Relaxed structures: TaWCN

In TaWCN, every W atom was replaced by Ti or Nb. Each began in the structure of TaWCN, and the atoms and the lattice relaxed within its symmetry.

TaWCN (P-6m2), relaxed in WC (Quantum ESPRESSO):
{"group": "P-6m2", "cell": {"a": 2.926, "c": 11.45}, "sites": [["C", "2i", "2/3", "1/3", 0.1221], ["N", "2i", "2/3", "1/3", 0.3821], ["Ta", "2g", 0, 0, 0.2481], ["W", "1a", 0, 0, 0], ["W", "1b", 0, 0, 0.5]]}

TaWCN (P-6m2), relaxed in MS1 (VASP):
{"group": "P-6m2", "cell": {"a": 2.927, "c": 11.474}, "sites": [["C", "2i", "2/3", "1/3", 0.1221], ["N", "2i", "2/3", "1/3", 0.3823], ["Ta", "2g", 0, 0, 0.2473], ["W", "1a", 0, 0, 0], ["W", "1b", 0, 0, 0.5]]}

TaWCN (P-6m2), relaxed in TPSS (VASP):
{"group": "P-6m2", "cell": {"a": 2.94, "c": 11.542}, "sites": [["C", "2i", "2/3", "1/3", 0.1221], ["N", "2i", "2/3", "1/3", 0.3814], ["Ta", "2g", 0, 0, 0.2478], ["W", "1a", 0, 0, 0], ["W", "1b", 0, 0, 0.5]]}

TaWCN (P-6m2), relaxed in optB88-vdW (CP2K):
{"group": "P-6m2", "cell": {"a": 2.942, "c": 11.511}, "sites": [["C", "2i", "2/3", "1/3", 0.1221], ["N", "2i", "2/3", "1/3", 0.3821], ["Ta", "2g", 0, 0, 0.2478], ["W", "1a", 0, 0, 0], ["W", "1b", 0, 0, 0.5]]}

TaTiCN (P-6m2), spin-polarized, relaxed in PBEsol (our DFT code):
{"group": "P-6m2", "cell": {"a": 2.961, "c": 11.083}, "sites": [["C", "2i", "2/3", "1/3", 0.126], ["N", "2i", "2/3", "1/3", 0.38], ["Ta", "2g", 0, 0, 0.2496], ["Ti", "1a", 0, 0, 0], ["Ti", "1b", 0, 0, 0.5]]}

TaTiCN (P-6m2), spin-polarized, relaxed in MS1 (VASP):
{"group": "P-6m2", "cell": {"a": 2.98, "c": 11.166}, "sites": [["C", "2i", "2/3", "1/3", 0.1258], ["N", "2i", "2/3", "1/3", 0.3785], ["Ta", "2g", 0, 0, 0.2485], ["Ti", "1a", 0, 0, 0], ["Ti", "1b", 0, 0, 0.5]]}

TaTiCN (P-6m2), spin-polarized, relaxed in TPSS (VASP):
{"group": "P-6m2", "cell": {"a": 2.985, "c": 11.2}, "sites": [["C", "2i", "2/3", "1/3", 0.1258], ["N", "2i", "2/3", "1/3", 0.3797], ["Ta", "2g", 0, 0, 0.2491], ["Ti", "1a", 0, 0, 0], ["Ti", "1b", 0, 0, 0.5]]}

TaNbCN (P-6m2), relaxed in r2SCAN (our DFT code):
{"group": "P-6m2", "cell": {"a": 2.998, "c": 11.464}, "sites": [["C", "2i", "2/3", "1/3", 0.1288], ["N", "2i", "2/3", "1/3", 0.3773], ["Nb", "1a", 0, 0, 0], ["Nb", "1b", 0, 0, 0.5], ["Ta", "2g", 0, 0, 0.2486]]}

TaNbCN (P-6m2), relaxed in WC (Quantum ESPRESSO):
{"group": "P-6m2", "cell": {"a": 2.985, "c": 11.434}, "sites": [["C", "2i", "2/3", "1/3", 0.1285], ["N", "2i", "2/3", "1/3", 0.3777], ["Nb", "1a", 0, 0, 0], ["Nb", "1b", 0, 0, 0.5], ["Ta", "2g", 0, 0, 0.249]]}

TaNbCN (P-6m2), relaxed in MS1 (VASP):
{"group": "P-6m2", "cell": {"a": 2.991, "c": 11.453}, "sites": [["C", "2i", "2/3", "1/3", 0.1288], ["N", "2i", "2/3", "1/3", 0.3777], ["Nb", "1a", 0, 0, 0], ["Nb", "1b", 0, 0, 0.5], ["Ta", "2g", 0, 0, 0.2485]]}

TaNbCN (P-6m2), relaxed in TPSS (VASP):
{"group": "P-6m2", "cell": {"a": 3.0, "c": 11.519}, "sites": [["C", "2i", "2/3", "1/3", 0.1283], ["N", "2i", "2/3", "1/3", 0.3775], ["Nb", "1a", 0, 0, 0], ["Nb", "1b", 0, 0, 0.5], ["Ta", "2g", 0, 0, 0.2488]]}

TaNbCN (P-6m2), relaxed in optB88-vdW (CP2K):
{"group": "P-6m2", "cell": {"a": 3.011, "c": 11.532}, "sites": [["C", "2i", "2/3", "1/3", 0.1296], ["N", "2i", "2/3", "1/3", 0.3764], ["Nb", "1a", 0, 0, 0], ["Nb", "1b", 0, 0, 0.5], ["Ta", "2g", 0, 0, 0.2487]]}

TaTiCN (P-6m2), held on the lattice of TaWCN, relaxed in r2SCAN (our DFT code):
{"group": "P-6m2", "cell": {"a": 2.932, "c": 11.479}, "sites": [["C", "2i", "2/3", "1/3", 0.1253], ["N", "2i", "2/3", "1/3", 0.3805], ["Ta", "2g", 0, 0, 0.2494], ["Ti", "1a", 0, 0, 0], ["Ti", "1b", 0, 0, 0.5]]}

TaTiCN (P-6m2), held on the lattice of TaWCN, relaxed in PBEsol (our DFT code):
{"group": "P-6m2", "cell": {"a": 2.918, "c": 11.423}, "sites": [["C", "2i", "2/3", "1/3", 0.1258], ["N", "2i", "2/3", "1/3", 0.3802], ["Ta", "2g", 0, 0, 0.2499], ["Ti", "1a", 0, 0, 0], ["Ti", "1b", 0, 0, 0.5]]}

TaTiCN (P-6m2), held on the lattice of TaWCN, relaxed in MS1 (VASP):
{"group": "P-6m2", "cell": {"a": 2.927, "c": 11.475}, "sites": [["C", "2i", "2/3", "1/3", 0.1253], ["N", "2i", "2/3", "1/3", 0.3798], ["Ta", "2g", 0, 0, 0.2493], ["Ti", "1a", 0, 0, 0], ["Ti", "1b", 0, 0, 0.5]]}

TaTiCN (P-6m2), held on the lattice of TaWCN, relaxed in TPSS (VASP):
{"group": "P-6m2", "cell": {"a": 2.94, "c": 11.542}, "sites": [["C", "2i", "2/3", "1/3", 0.1254], ["N", "2i", "2/3", "1/3", 0.3801], ["Ta", "2g", 0, 0, 0.2497], ["Ti", "1a", 0, 0, 0], ["Ti", "1b", 0, 0, 0.5]]}
